Computed properties of CdAg2C2O6 (P-3)

CdAg2C2O6 was derived from CaAg2C2O6 (P-3) by replacing Ca by Pb, then replacing Pb by Cd.

We optimised the atoms and lattice with plane-wave r2SCAN+rVV10 in VASP, keeping the symmetry. We then ran the hybrid HSE06 (VASP) and MGGAC (VASP) on the result. For comparison we relaxed it with rev-vdW-DF2 (VASP).

Computing times, on virtual CPUs of a shared Intel Xeon server
Method | k-points | One run
r2SCAN+rVV10 (VASP) | 6×6×4 | 4 min on 4 CPUs
rev-vdW-DF2 (VASP) | 6×6×4 | 2 min on 1 CPU
r2SCAN (VASP) | 6×6×4 | 10 min on 1 CPU
MGGAC (VASP) | 6×6×4 | 7.8 min on 1 CPU
HSE06 (VASP) | 3×3×2 | 2.3 min on 6 CPUs
DD-r2SCANH (VASP) | 3×3×2 | 3.4 min on 6 CPUs
HSE06+BSE (VASP) | 6×6×4 | 15 min on 16 CPUs
One run is the wall time to compute the 11-atom cell from scratch, at fixed geometry with those k-points, plus any analysis of its bands, orbitals and charges, which differs between methods. One run of DD-r2SCANH (VASP) leaves out the run for its permittivity. The time of a method with +BSE in its name includes its semilocal bands and screening, but not the run whose gap it borrows.

A machine-learned potential finds that this structure, once disturbed, distorts and gains at least 37 meV per atom. The formation energy's elemental references include diamond-cubic C. MGGAC is a meta-GGA whose exchange comes from a model hole and depends on the kinetic energy density alone.

Trigonal, P-3 (No. 147), with a = 5.282 Å, c = 5.791 Å
C 2d (2/3, 1/3, 0.226)
O 6g (0.3985, 0.2771, 0.229)
Cd 1a (0, 0, 0)
Ag 2d (1/3, 2/3, 0.293)

Cd has 6 O at 2.29 Å; Ag has 3 O at 2.28 Å; C has 3 O at 1.29 Å.

Method | Band gap (eV) | Formation energy (eV/atom) | Volume per atom (Å³) | Harmonic-mean electron mass (m_e)
r2SCAN+rVV10 | 1.97 | −1.108 | 12.72 | 0.533
HSE06 | 3.37 | n/a | n/a | n/a
rev-vdW-DF2 | 1.48 | −1.047 | 13.21 | 0.535
MGGAC | 2.19 | n/a | n/a | 0.543

In r2SCAN+rVV10 the gap is indirect; the valence edge is mainly Ag d and O p; the conduction edge is mainly Ag s, O s and Cd s. The hybrid DD-r2SCANH in the program VASP disagrees on the band gap, giving 4.62 eV. Excitons were added by the Bethe-Salpeter equation (HSE06+BSE, in VASP), on r2SCAN bands moved rigidly to the gap of HSE06. In tests, such excitons' binding energies lay 10 to 90% above those of published calculations. The ions are held still. In a polar crystal their screening weakens the real binding, at times severalfold if it is well under 1 eV. The equation's k-mesh and limited bands can put its refractive index 5% off, or 10% near the absorption edge. HSE06's gap is often 1 to 3 eV too narrow in a wide-gap crystal, and about 1 eV in a thin film, which puts the excitons too low by as much, and an index up to 15% too high. In HSE06+BSE, the lowest direct exciton's binding energy is 0.84 eV, the lowest bright exciton's energy is 3.31 eV and the mean refractive index at 589 nm is 1.89. The binding energy counts from the smallest direct gap, and that exciton is bright.